Relaxed structures: Ca3LaAl8

The amount of Ta in Ca3LaAl8 was varied, by putting it in place of one Ca atom (next to 12 Al, 3 Ca and 1 La) in cells of 48 and 24 atoms. In each cell the atoms and the lattice relaxed.

Ca3LaAl8 (R3m), relaxed in HSE06:
{"group": "R3m", "cell": {"a": 5.701, "c": 27.818}, "sites": [["Al", "3a", 0, 0, 0.3123], ["Al", "3a", 0, 0, 0.8121], ["Al", "9b", 0.001, 0.5005, 0.5621], ["Al", "9b", 0.1674, 0.3349, 0.3957], ["Ca", "3a", 0, 0, 0.0008], ["Ca", "3a", 0, 0, 0.1246], ["Ca", "3a", 0, 0, 0.4988], ["La", "3a", 0, 0, 0.6247]]}

Ta substituting for Ca (next to 12 Al, 3 Ca and 1 La) in Ca3LaAl8 (R3m), 8.33% Ta, relaxed in r2SCAN:
{"group": "R3m", "cell": {"a": 11.253, "c": 27.608}, "sites": [["Al", "3a", 0, 0, 0.3122], ["Al", "3a", 0, 0, 0.8138], ["Al", "9b", 0.0836, 0.1671, 0.2298], ["Al", "9b", 0.0852, 0.1704, 0.7274], ["Al", "9b", 0.1624, 0.0812, 0.8998], ["Al", "9b", 0.167, 0.334, 0.1454], ["Al", "9b", 0.1672, 0.0836, 0.3954], ["Al", "9b", 0.1732, 0.3464, 0.6454], ["Al", "18c", 0.0019, 0.2425, 0.0596], ["Al", "18c", 0.002, 0.2512, 0.5628], ["Ca", "3a", 0, 0, 0.5007], ["Ca", "3a", 0, 0, 0.6248], ["Ca", "9b", 0.0007, 0.5004, 0.9989], ["Ca", "9b", 0.0019, 0.501, 0.6249], ["Ca", "9b", 0.1671, 0.3342, 0.8337], ["La", "3a", 0, 0, 0.1253], ["La", "9b", 0.1671, 0.3342, 0.4581], ["Ta", "3a", 0, 0, 0.9998]]}

Ta substituting for Ca (next to 12 Al, 3 Ca and 1 La) in Ca3LaAl8 (R3m), 8.33% Ta, relaxed in PBEsol:
{"group": "R3m", "cell": {"a": 11.187, "c": 27.441}, "sites": [["Al", "3a", 0, 0, 0.1864], ["Al", "3a", 0, 0, 0.6878], ["Al", "9b", 0.0006, 0.5003, 0.1879], ["Al", "9b", 0.0129, 0.5065, 0.6879], ["Al", "9b", 0.0813, 0.1626, 0.1005], ["Al", "9b", 0.0836, 0.1671, 0.6045], ["Al", "9b", 0.1671, 0.0835, 0.7704], ["Al", "9b", 0.1702, 0.0851, 0.2725], ["Al", "18c", 0.0841, 0.4155, 0.1039], ["Al", "18c", 0.0923, 0.4238, 0.6069], ["Ca", "3a", 0, 0, 0.3751], ["Ca", "3a", 0, 0, 0.4994], ["Ca", "9b", 0.0009, 0.5004, 0.4997], ["Ca", "9b", 0.167, 0.334, 0.3344], ["Ca", "9b", 0.1676, 0.3353, 0.7084], ["La", "3a", 0, 0, 0.8748], ["La", "9b", 0.0009, 0.5004, 0.8753], ["Ta", "3a", 0, 0, 0.0001]]}

Ta substituting for Ca (next to 12 Al, 3 Ca and 1 La) in Ca3LaAl8 (R3m), 8.33% Ta, relaxed in HSE06:
{"group": "R3m", "cell": {"a": 11.285, "c": 27.676}, "sites": [["Al", "3a", 0, 0, 0.3137], ["Al", "3a", 0, 0, 0.812], ["Al", "9b", 0.0834, 0.1668, 0.7296], ["Al", "9b", 0.0854, 0.1708, 0.2276], ["Al", "9b", 0.1623, 0.0812, 0.3998], ["Al", "9b", 0.1669, 0.0835, 0.8956], ["Al", "9b", 0.1671, 0.3341, 0.6454], ["Al", "9b", 0.1738, 0.3476, 0.1455], ["Al", "18c", 0.002, 0.2422, 0.5596], ["Al", "18c", 0.0023, 0.2515, 0.0627], ["Ca", "3a", 0, 0, 0.0008], ["Ca", "3a", 0, 0, 0.1249], ["Ca", "9b", 0.0008, 0.5004, 0.4987], ["Ca", "9b", 0.0018, 0.5009, 0.1249], ["Ca", "9b", 0.1672, 0.3344, 0.3339], ["La", "3a", 0, 0, 0.6251], ["La", "9b", 0.167, 0.3341, 0.958], ["Ta", "3a", 0, 0, 0.4998]]}

Ta substituting for Ca (next to 12 Al, 3 Ca and 1 La) in Ca3LaAl8 (R3m), 16.7% Ta, relaxed in r2SCAN:
24
Lattice="2.7891 -4.8309 0 -5.5782 0 0 -2.7891 1.6103 -18.3151" pbc="T T T"
Al -2.789 -1.61 -17.849
La -5.578 0 -17.327
Al -4.187 -2.417 -15.496
Al -1.391 -2.417 -15.496
Al -2.789 0.004 -15.496
Ca -5.578 0 -13.74
Al 0 -3.221 -13.155
Ca -2.789 -1.61 -12.583
Al -5.578 -1.612 -10.837
Al -6.974 0.806 -10.837
Al -4.182 0.806 -10.837
Ca -2.789 -1.61 -9.1
Al -5.578 0 -8.472
La 0 -3.221 -7.902
Al -2.789 -3.237 -6.092
Al -4.198 -0.797 -6.092
Al -1.38 -0.797 -6.092
Ta 0 -3.221 -4.486
Al -2.789 -1.61 -3.984
Ca -5.578 0 -3.402
Al -4.209 -2.43 -1.894
Al -1.369 -2.43 -1.894
Al -2.789 0.029 -1.894
Ca -5.578 0 -0.069

Ta substituting for Ca (next to 12 Al, 3 Ca and 1 La) in Ca3LaAl8 (R3m), 16.7% Ta, relaxed in PBEsol:
24
Lattice="2.7746 -4.8057 0 -5.5491 0 0 -2.7746 1.6019 -18.1881" pbc="T T T"
Al -2.775 -1.602 -17.722
La -5.549 0 -17.201
Al -4.165 -2.405 -15.389
Al -1.384 -2.405 -15.389
Al -2.775 0.003 -15.389
Ca -5.549 0 -13.642
Al 0 -3.204 -13.062
Ca -2.775 -1.602 -12.493
Al -5.549 -1.605 -10.756
Al -6.939 0.802 -10.756
Al -4.159 0.802 -10.756
Ca -2.775 -1.602 -9.034
Al -5.549 0 -8.419
La 0 -3.204 -7.846
Al -2.775 -3.22 -6.061
Al -4.176 -0.793 -6.061
Al -1.373 -0.793 -6.061
Ta 0 -3.204 -4.462
Al -2.775 -1.602 -3.96
Ca -5.549 0 -3.384
Al -4.186 -2.417 -1.875
Al -1.363 -2.417 -1.875
Al -2.775 0.028 -1.875
Ca -5.549 0 -0.067

Ta substituting for Ca (next to 12 Al, 3 Ca and 1 La) in Ca3LaAl8 (R3m), 16.7% Ta, relaxed in r2SCAN+SOC:
24
Lattice="2.7892 -4.831 0 -5.5783 0 0 -2.7892 1.6103 -18.3133" pbc="T T T"
Al -2.789 -1.61 -17.847
La -5.578 0 -17.325
Al -4.187 -2.417 -15.494
Al -1.391 -2.417 -15.494
Al -2.789 0.004 -15.494
Ca -5.578 0 -13.738
Al 0 -3.221 -13.154
Ca -2.789 -1.61 -12.581
Al -5.578 -1.612 -10.836
Al -6.974 0.806 -10.836
Al -4.183 0.806 -10.836
Ca -2.789 -1.61 -9.098
Al -5.578 0 -8.471
La 0 -3.221 -7.901
Al -2.789 -3.237 -6.092
Al -4.198 -0.797 -6.092
Al -1.38 -0.797 -6.092
Ta 0 -3.221 -4.484
Al -2.789 -1.61 -3.984
Ca -5.578 0 -3.403
Al -4.209 -2.43 -1.894
Al -1.37 -2.43 -1.894
Al -2.789 0.029 -1.894
Ca -5.578 0 -0.07

Ta substituting for Ca (next to 12 Al, 3 Ca and 1 La) in Ca3LaAl8 (R3m), 16.7% Ta, relaxed in HSE06:
24
Lattice="2.7949 -4.8408 0 -5.5897 0 0 -2.7949 1.6136 -18.3684" pbc="T T T"
Al -2.795 -1.614 -17.909
La -5.59 0 -17.393
Al -4.197 -2.423 -15.555
Al -1.393 -2.423 -15.555
Al -2.795 0.005 -15.555
Ca -5.59 0 -13.78
Al 0 -3.227 -13.193
Ca -2.795 -1.614 -12.622
Al -5.59 -1.615 -10.86
Al -6.989 0.808 -10.86
Al -4.191 0.808 -10.86
Ca -2.795 -1.614 -9.131
Al -5.59 0 -8.483
La 0 -3.227 -7.907
Al -2.795 -3.244 -6.101
Al -4.207 -0.798 -6.101
Al -1.382 -0.798 -6.101
Ta 0 -3.227 -4.489
Al -2.795 -1.614 -3.996
Ca -5.59 0 -3.409
Al -4.217 -2.435 -1.905
Al -1.373 -2.435 -1.905
Al -2.795 0.028 -1.905
Ca -5.59 0 -0.076
